Relaxed structures: Nb3VC2

Shear strain was applied to Nb3VC2 between [0001] and [11-20]. The strain is the decrease of the right angle between them, in hundredths of a radian. Only the atoms relaxed in the strained cells.

Nb3VC2 (P3m1), +1.2% shear strain between [0001] and [11-20], relaxed in PBE:
6
Lattice="0.0093 1.5458 -2.6775 0.0093 1.5458 2.6775 9.717 0.0583 0" pbc="T T T"
Nb 3.557 1.572 -0.899
Nb 8.577 1.624 -0.879
C 0.125 0.012 0.009
C 4.824 3.109 -0.009
V 1.191 1.55 0.899
Nb 6.074 1.553 0.88

Nb3VC2 (P3m1), +2.4% shear strain between [0001] and [11-20], relaxed in PBE:
6
Lattice="0.0186 1.5458 -2.6775 0.0186 1.5458 2.6775 9.717 0.1166 0" pbc="T T T"
Nb 3.568 1.607 -0.899
Nb 8.586 1.686 -0.875
C 0.126 0.011 0.012
C 4.843 3.138 -0.011
V 1.199 1.546 0.898
Nb 6.082 1.577 0.875

Nb3VC2 (P3m1), +3.6% shear strain between [0001] and [11-20], relaxed in PBE:
6
Lattice="0.0278 1.5458 -2.6775 0.0278 1.5458 2.6775 9.717 0.1749 0" pbc="T T T"
Nb 3.578 1.629 -0.909
Nb 8.596 1.766 -0.859
C 0.128 0.025 0.024
C 4.86 3.153 -0.023
V 1.207 1.553 0.906
Nb 6.09 1.585 0.86
